Relaxed structures from a DFT study of Nb on Mo's site in MoS2 (R3m)

They can include metastable forms and reference structures, such as a clean host or a free molecule. Learned potentials proposed many of the starting structures, and made any amorphous part.

A periodic cell (Mo15NbS32, charge +1), relaxed in r2SCAN+rVV10:
48
Lattice="6.3508 -3.6667 -6.1949 0 7.3333 -6.1949 6.3508 3.6667 6.1949" pbc="T T T"
S 6.356 -1.779 -7.758
S 4.767 0.933 -7.75
S 3.19 3.656 -7.754
S 6.355 3.665 -7.754
S 1.632 6.393 -7.761
S 11.078 6.392 -7.761
Mo 4.766 -0.892 -6.195
Mo 7.941 -0.893 -6.192
Mo 3.181 1.834 -6.197
Mo 6.354 1.84 -6.197
Mo 1.608 4.566 -6.203
Mo 4.77 4.577 -6.204
Mo 7.938 4.578 -6.203
Mo 3.201 7.323 -6.198
Mo 6.355 7.33 -6.199
Mo 9.507 7.323 -6.2
S 4.778 6.417 -4.651
S 7.932 6.418 -4.65
S 6.353 -1.775 -4.634
S 4.766 0.941 -4.641
S 7.941 0.942 -4.638
S 3.19 3.669 -4.647
S 6.354 3.677 -4.647
S 9.52 3.671 -4.645
S 1.63 6.399 -4.64
S 11.078 6.4 -4.641
S 4.779 -0.92 -1.555
S 7.931 -0.921 -1.556
S 1.593 4.599 -1.553
S 3.169 7.322 -1.557
S 6.354 7.329 -1.551
S 3.176 1.838 -1.541
S 6.353 1.837 -1.545
S 9.533 1.837 -1.545
S 4.765 4.583 -1.546
S 7.942 4.583 -1.549
Mo 4.761 2.747 0.005
Mo 7.947 2.748 0.003
Mo 3.176 5.501 0.001
Mo 6.354 5.499 0.001
Mo 4.75 8.232 -0.008
S 3.174 1.839 1.544
S 6.356 1.838 1.548
S 9.535 1.84 1.541
S 6.355 7.344 1.539
S 4.766 4.593 1.553
S 7.945 4.592 1.551
Nb 6.354 3.664 6.189

A periodic cell (Mo15NbS32, charge -1), relaxed in r2SCAN+rVV10:
48
Lattice="6.3508 -3.6667 -6.1949 0 7.3333 -6.1949 6.3508 3.6667 6.1949" pbc="T T T"
Nb 6.352 3.666 -12.375
S 6.352 -1.79 -7.756
S 1.623 6.398 -7.751
S 11.08 6.397 -7.753
S 4.764 0.926 -7.736
S 7.94 0.926 -7.736
S 3.185 3.663 -7.736
S 6.352 3.667 -7.735
S 9.52 3.663 -7.735
S 4.771 6.414 -7.733
S 7.933 6.414 -7.732
Mo 4.76 -0.9 -6.18
Mo 7.943 -0.9 -6.179
Mo 3.182 1.837 -6.178
Mo 6.352 1.838 -6.179
Mo 9.522 1.837 -6.178
Mo 1.602 4.571 -6.179
Mo 4.768 4.581 -6.178
Mo 7.936 4.581 -6.178
Mo 11.102 4.572 -6.179
Mo 3.192 7.329 -6.178
Mo 6.352 7.328 -6.177
Mo 9.512 7.329 -6.178
S 6.352 -1.791 -4.604
S 4.765 0.924 -4.621
S 7.939 0.924 -4.621
S 3.184 3.663 -4.62
S 6.352 3.666 -4.621
S 9.521 3.663 -4.62
S 1.625 6.395 -4.604
S 4.771 6.414 -4.622
S 7.934 6.414 -4.622
S 11.082 6.398 -4.605
S 3.176 1.833 -1.533
S 6.352 1.832 -1.533
S 9.527 1.833 -1.533
S 4.764 4.584 -1.533
S 7.94 4.584 -1.534
S 6.352 7.336 -1.533
Mo 4.763 2.75 0.019
Mo 7.94 2.75 0.018
Mo 6.352 5.502 0.019
S 3.173 1.831 1.567
S 6.352 1.832 1.572
S 9.531 1.832 1.567
S 4.763 4.585 1.572
S 7.941 4.585 1.572
S 6.352 7.339 1.566

A periodic cell (Mo15NbS32, atomic moments summing to 0.9 μB), relaxed in r2SCAN+rVV10:
48
Lattice="6.3508 -3.6667 -6.1949 0 7.3333 -6.1949 6.3508 3.6667 6.1949" pbc="T T T"
S 6.355 -1.782 -7.765
S 4.767 0.931 -7.752
S 3.188 3.66 -7.755
S 6.355 3.666 -7.756
S 1.63 6.396 -7.766
S 11.08 6.396 -7.766
Mo 4.765 -0.894 -6.195
Mo 7.943 -0.894 -6.194
Mo 3.182 1.836 -6.197
Mo 6.354 1.841 -6.198
Mo 1.607 4.569 -6.201
Mo 4.771 4.58 -6.202
Mo 7.938 4.58 -6.202
Mo 3.199 7.326 -6.198
Mo 9.51 7.327 -6.199
S 6.354 -1.782 -4.628
S 4.767 0.936 -4.639
S 7.941 0.936 -4.639
S 3.189 3.667 -4.643
S 6.354 3.674 -4.644
S 9.52 3.667 -4.643
S 1.629 6.398 -4.633
S 4.777 6.415 -4.647
S 7.933 6.416 -4.647
S 11.079 6.399 -4.633
S 4.777 -0.919 -1.557
S 7.932 -0.919 -1.557
S 1.592 4.597 -1.556
S 4.766 4.585 -1.55
S 7.943 4.585 -1.551
S 3.17 7.326 -1.56
S 6.354 7.333 -1.552
S 3.177 1.837 -1.546
S 6.354 1.837 -1.549
S 9.532 1.837 -1.547
Nb 0.003 0 -0.005
Mo 6.354 -0.003 -0.004
Mo 4.763 2.75 0.002
Mo 7.945 2.75 0.002
Mo 3.175 5.503 -0.001
Mo 6.354 5.501 0
Mo 4.751 8.236 -0.006
S 3.175 1.836 1.546
S 9.534 1.836 1.545
S 6.354 7.342 1.543
S 6.355 1.836 1.55
S 4.766 4.59 1.553
S 7.944 4.59 1.552

A periodic cell (Mo31NbS64, charge -1), relaxed in r2SCAN+rVV10:
96
Lattice="-12.7017 0 0 -6.3508 -11 0 -6.3508 -3.6667 12.3898" pbc="T T T"
Nb -6.351 -10.998 0
Mo -14.289 -8.249 0.001
Mo -11.114 -8.249 0.001
Mo -7.943 -8.234 0
Mo -4.759 -8.234 0
Mo -12.702 -5.5 0.001
Mo -9.521 -5.495 0
Mo -6.351 -5.494 0
Mo -3.182 -5.495 0
Mo -11.104 -2.76 0
Mo -7.935 -2.752 0
Mo -4.768 -2.752 0
Mo -1.598 -2.76 0.001
Mo -9.513 -0.003 0
Mo -6.351 -0.006 0
Mo -3.191 -0.003 0
S -15.878 -9.167 1.55
S -12.702 -9.168 1.553
S -9.525 -9.167 1.55
S -6.351 -9.128 1.573
S -14.291 -6.415 1.553
S -11.113 -6.415 1.553
S -7.939 -6.409 1.556
S -4.763 -6.409 1.556
S -12.702 -3.665 1.55
S -9.521 -3.67 1.556
S -6.351 -3.666 1.557
S -3.181 -3.67 1.556
S -11.082 -0.935 1.574
S -7.933 -0.919 1.556
S -4.769 -0.919 1.556
S -1.619 -0.934 1.573
S -19.052 -10.999 4.639
S -15.876 -10.999 4.64
S -12.701 -10.999 4.639
S -9.526 -10.999 4.64
S -17.464 -8.249 4.64
S -14.289 -8.25 4.638
S -11.113 -8.25 4.638
S -7.938 -8.249 4.64
S -15.877 -5.5 4.639
S -12.701 -5.499 4.638
S -9.526 -5.5 4.639
S -6.35 -5.499 4.64
S -14.289 -2.75 4.64
S -11.114 -2.75 4.64
S -7.938 -2.749 4.64
S -4.763 -2.749 4.64
Mo -17.465 -10.082 6.194
Mo -14.289 -10.082 6.193
Mo -11.115 -10.082 6.193
Mo -7.939 -10.082 6.194
Mo -15.877 -7.332 6.193
Mo -12.702 -7.332 6.192
Mo -9.527 -7.332 6.193
Mo -6.351 -7.332 6.193
Mo -14.29 -4.583 6.193
Mo -11.114 -4.583 6.193
Mo -7.939 -4.583 6.194
Mo -4.763 -4.583 6.194
Mo -12.702 -1.832 6.194
Mo -9.526 -1.833 6.194
Mo -6.351 -1.832 6.194
Mo -3.176 -1.833 6.194
S -19.053 -10.999 7.749
S -15.877 -10.999 7.749
S -12.702 -10.998 7.748
S -9.527 -10.999 7.749
S -17.465 -8.249 7.749
S -14.289 -8.249 7.748
S -11.114 -8.249 7.748
S -7.939 -8.249 7.749
S -15.876 -5.5 7.748
S -12.702 -5.5 7.748
S -9.527 -5.5 7.748
S -14.29 -2.75 7.749
S -11.114 -2.75 7.749
S -6.351 -5.499 7.75
S -7.938 -2.749 7.75
S -4.764 -2.749 7.75
S -22.228 -12.833 10.841
S -19.052 -12.834 10.84
S -15.876 -12.833 10.842
S -12.701 -12.796 10.818
S -20.641 -10.082 10.84
S -17.463 -10.082 10.839
S -14.289 -10.076 10.834
S -11.113 -10.076 10.835
S -19.052 -7.332 10.841
S -15.871 -7.336 10.834
S -12.701 -7.333 10.834
S -9.531 -7.336 10.836
S -17.433 -4.601 10.817
S -14.283 -4.585 10.835
S -11.12 -4.585 10.836
S -7.969 -4.601 10.819

A periodic cell (Mo15NbS32, net moment 1 μB), relaxed in HSE06:
48
Lattice="6.3508 -3.6667 -6.1949 0 7.3333 -6.1949 6.3508 3.6667 6.1949" pbc="T T T"
S 6.354 -1.781 -7.746
S 4.766 0.932 -7.733
S 7.942 0.932 -7.732
S 3.188 3.661 -7.736
S 6.354 3.667 -7.737
S 9.52 3.66 -7.735
S 1.629 6.397 -7.747
S 4.776 6.415 -7.732
S 7.932 6.415 -7.733
S 11.079 6.396 -7.747
Mo 4.765 -0.895 -6.195
Mo 7.944 -0.895 -6.194
Mo 3.183 1.835 -6.197
Mo 6.355 1.84 -6.198
Mo 1.607 4.568 -6.201
Mo 4.771 4.579 -6.202
Mo 7.938 4.579 -6.202
Mo 3.199 7.325 -6.198
Mo 6.355 7.33 -6.198
Mo 9.51 7.326 -6.199
S 4.767 0.936 -4.658
S 7.941 0.936 -4.658
S 3.189 3.667 -4.662
S 6.354 3.674 -4.663
S 9.52 3.667 -4.662
S 1.629 6.398 -4.652
S 4.777 6.415 -4.666
S 7.933 6.416 -4.666
S 11.08 6.399 -4.652
S 6.354 -1.782 -4.647
S 3.176 1.838 -1.527
S 6.354 1.837 -1.53
S 9.531 1.838 -1.528
S 4.765 4.585 -1.531
S 7.942 4.586 -1.532
S 6.354 7.334 -1.532
Nb 0.004 -0.001 -0.005
Mo 4.763 2.749 0.002
Mo 7.945 2.749 0.002
Mo 3.176 5.502 -0.001
Mo 6.354 5.5 0
Mo 4.751 8.235 -0.006
S 3.175 1.836 1.527
S 6.355 1.836 1.531
S 9.534 1.836 1.526
S 4.766 4.59 1.534
S 7.944 4.59 1.533
S 6.355 7.342 1.524

A periodic cell (Mo15NbS32, charge -1), relaxed in HSE06:
48
Lattice="6.3508 -3.6667 -6.1949 0 7.3333 -6.1949 6.3508 3.6667 6.1949" pbc="T T T"
Nb 6.353 3.665 -12.375
S 6.351 -1.789 -7.737
S 4.764 0.927 -7.717
S 7.939 0.927 -7.717
S 3.184 3.664 -7.717
S 6.352 3.668 -7.716
S 9.519 3.664 -7.716
S 1.622 6.399 -7.732
S 4.771 6.414 -7.714
S 7.932 6.414 -7.713
S 11.079 6.398 -7.733
Mo 4.76 -0.901 -6.18
Mo 7.944 -0.901 -6.179
Mo 3.182 1.836 -6.178
Mo 6.352 1.837 -6.179
Mo 9.523 1.836 -6.178
Mo 1.603 4.571 -6.179
Mo 4.769 4.58 -6.178
Mo 7.936 4.58 -6.178
Mo 11.102 4.571 -6.179
Mo 3.193 7.328 -6.178
Mo 6.352 7.327 -6.177
Mo 9.512 7.329 -6.178
S 6.352 -1.791 -4.623
S 4.765 0.924 -4.64
S 7.939 0.924 -4.64
S 3.184 3.663 -4.639
S 6.352 3.666 -4.64
S 9.521 3.663 -4.639
S 1.625 6.395 -4.623
S 4.771 6.414 -4.641
S 7.934 6.414 -4.641
S 11.082 6.398 -4.624
S 3.176 1.834 -1.514
S 6.351 1.833 -1.514
S 9.526 1.834 -1.514
S 4.763 4.585 -1.514
S 7.939 4.585 -1.515
S 6.351 7.336 -1.513
Mo 4.764 2.749 0.019
Mo 7.94 2.749 0.018
Mo 6.352 5.501 0.019
S 3.173 1.831 1.548
S 9.531 1.832 1.547
S 6.352 7.339 1.547
S 6.352 1.832 1.553
S 4.763 4.585 1.553
S 7.941 4.585 1.552

A periodic cell (Mo15NbS32, charge +1), relaxed in HSE06:
48
Lattice="6.3508 -3.6667 -6.1949 0 7.3333 -6.1949 6.3508 3.6667 6.1949" pbc="T T T"
S 6.355 -1.779 -7.739
S 4.766 0.934 -7.731
S 7.944 0.933 -7.728
S 3.189 3.657 -7.735
S 6.355 3.665 -7.735
S 9.52 3.656 -7.733
S 1.631 6.393 -7.742
S 4.778 6.414 -7.731
S 7.93 6.413 -7.732
S 11.078 6.393 -7.742
Mo 4.767 -0.893 -6.195
Mo 7.941 -0.894 -6.192
Mo 3.182 1.833 -6.197
Mo 6.354 1.839 -6.197
Mo 1.608 4.565 -6.203
Mo 4.771 4.577 -6.204
Mo 7.938 4.577 -6.203
Mo 3.202 7.322 -6.198
Mo 6.355 7.329 -6.199
Mo 9.507 7.322 -6.2
S 6.353 -1.775 -4.653
S 4.767 0.941 -4.66
S 7.941 0.942 -4.658
S 3.19 3.669 -4.666
S 6.354 3.677 -4.666
S 9.52 3.671 -4.665
S 1.63 6.399 -4.659
S 4.778 6.417 -4.67
S 7.932 6.418 -4.669
S 11.078 6.4 -4.66
S 3.175 1.839 -1.522
S 6.353 1.838 -1.526
S 9.532 1.837 -1.526
S 4.765 4.584 -1.527
S 7.941 4.584 -1.53
S 6.354 7.33 -1.532
Mo 4.761 2.746 0.005
Mo 7.948 2.747 0.003
Mo 3.177 5.5 0.001
Mo 6.354 5.498 0.001
Mo 4.75 8.232 -0.008
S 3.174 1.839 1.525
S 6.356 1.838 1.529
S 9.535 1.84 1.522
S 4.766 4.593 1.534
S 7.945 4.592 1.532
S 6.356 7.344 1.52
Nb 6.355 3.663 6.189

A periodic cell (Mo15NbS32, net moment 1 μB), relaxed in DD-RSH-CAM:
48
Lattice="6.3508 -3.6667 -6.1949 0 7.3333 -6.1949 6.3508 3.6667 6.1949" pbc="T T T"
S 6.354 -1.781 -7.746
S 4.766 0.932 -7.732
S 7.942 0.932 -7.732
S 3.188 3.661 -7.736
S 6.354 3.667 -7.736
S 9.52 3.66 -7.735
S 1.629 6.397 -7.746
S 4.776 6.416 -7.732
S 7.932 6.415 -7.732
S 11.079 6.396 -7.747
Mo 4.765 -0.895 -6.195
Mo 7.944 -0.895 -6.194
Mo 3.183 1.835 -6.197
Mo 6.355 1.84 -6.198
Mo 1.607 4.568 -6.201
Mo 4.771 4.579 -6.202
Mo 7.938 4.579 -6.202
Mo 3.199 7.325 -6.198
Mo 6.355 7.33 -6.198
Mo 9.51 7.326 -6.199
S 4.767 0.936 -4.659
S 7.941 0.936 -4.658
S 3.189 3.667 -4.663
S 6.354 3.674 -4.664
S 9.52 3.667 -4.663
S 1.629 6.398 -4.653
S 4.777 6.415 -4.666
S 7.933 6.416 -4.666
S 11.08 6.399 -4.653
S 6.354 -1.782 -4.647
S 3.176 1.838 -1.527
S 6.353 1.838 -1.529
S 9.531 1.838 -1.528
S 4.765 4.585 -1.531
S 7.942 4.586 -1.532
S 6.354 7.334 -1.532
Nb 0.004 -0.001 -0.005
Mo 4.763 2.749 0.002
Mo 7.946 2.749 0.002
Mo 3.176 5.502 -0.001
Mo 6.354 5.5 0
Mo 4.751 8.235 -0.006
S 3.175 1.836 1.526
S 6.355 1.836 1.531
S 9.534 1.836 1.525
S 4.766 4.59 1.534
S 7.944 4.59 1.533
S 6.354 7.342 1.523

A periodic cell (Mo15NbS32, charge -1), relaxed in DD-RSH-CAM:
48
Lattice="6.3508 -3.6667 -6.1949 0 7.3333 -6.1949 6.3508 3.6667 6.1949" pbc="T T T"
Nb 6.353 3.665 -12.375
S 6.351 -1.789 -7.736
S 4.764 0.927 -7.717
S 7.939 0.927 -7.716
S 3.184 3.664 -7.716
S 6.352 3.668 -7.716
S 9.519 3.664 -7.716
S 1.622 6.399 -7.732
S 4.771 6.415 -7.713
S 7.932 6.415 -7.713
S 11.079 6.398 -7.733
Mo 4.76 -0.901 -6.18
Mo 7.944 -0.901 -6.179
Mo 3.182 1.836 -6.178
Mo 6.352 1.837 -6.179
Mo 9.523 1.836 -6.178
Mo 1.603 4.571 -6.179
Mo 4.769 4.58 -6.178
Mo 7.936 4.58 -6.178
Mo 11.102 4.571 -6.179
Mo 3.193 7.328 -6.178
Mo 6.352 7.327 -6.177
Mo 9.512 7.329 -6.178
S 6.352 -1.791 -4.624
S 4.765 0.924 -4.64
S 7.939 0.924 -4.64
S 3.184 3.663 -4.64
S 6.352 3.666 -4.641
S 9.521 3.663 -4.639
S 1.625 6.395 -4.624
S 4.771 6.414 -4.641
S 7.934 6.414 -4.641
S 11.082 6.398 -4.624
S 3.176 1.834 -1.514
S 6.351 1.833 -1.513
S 9.526 1.834 -1.514
S 4.763 4.585 -1.514
S 7.939 4.585 -1.514
S 6.351 7.336 -1.513
Mo 4.764 2.749 0.019
Mo 7.941 2.749 0.018
Mo 6.352 5.501 0.019
S 3.173 1.831 1.547
S 9.531 1.832 1.547
S 6.352 7.339 1.547
S 6.352 1.832 1.552
S 4.763 4.585 1.552
S 7.941 4.585 1.552

A periodic cell (Mo15NbS32, charge +1), relaxed in DD-RSH-CAM:
48
Lattice="6.3508 -3.6667 -6.1949 0 7.3333 -6.1949 6.3508 3.6667 6.1949" pbc="T T T"
S 6.355 -1.779 -7.739
S 4.766 0.934 -7.731
S 7.944 0.933 -7.728
S 3.189 3.657 -7.735
S 6.355 3.665 -7.735
S 9.52 3.656 -7.733
S 1.631 6.393 -7.741
S 4.778 6.415 -7.73
S 7.93 6.413 -7.731
S 11.078 6.393 -7.742
Mo 4.767 -0.893 -6.195
Mo 7.941 -0.894 -6.192
Mo 3.182 1.833 -6.197
Mo 6.354 1.839 -6.197
Mo 1.608 4.565 -6.203
Mo 4.771 4.577 -6.204
Mo 7.938 4.577 -6.203
Mo 3.202 7.322 -6.198
Mo 6.355 7.329 -6.199
Mo 9.507 7.322 -6.2
S 6.353 -1.775 -4.653
S 4.766 0.941 -4.66
S 7.941 0.942 -4.658
S 3.19 3.669 -4.667
S 6.354 3.677 -4.666
S 9.52 3.671 -4.665
S 1.63 6.399 -4.66
S 4.778 6.417 -4.671
S 7.932 6.418 -4.67
S 11.078 6.4 -4.66
S 3.175 1.839 -1.522
S 6.352 1.838 -1.526
S 9.532 1.837 -1.525
S 4.765 4.584 -1.527
S 7.941 4.584 -1.529
S 6.354 7.33 -1.531
Mo 4.761 2.746 0.005
Mo 7.948 2.747 0.003
Mo 3.177 5.5 0.001
Mo 6.354 5.498 0.001
Mo 4.75 8.231 -0.008
S 3.174 1.839 1.525
S 6.356 1.838 1.528
S 9.535 1.84 1.522
S 4.766 4.593 1.534
S 7.945 4.592 1.531
S 6.356 7.344 1.52
Nb 6.355 3.663 6.189
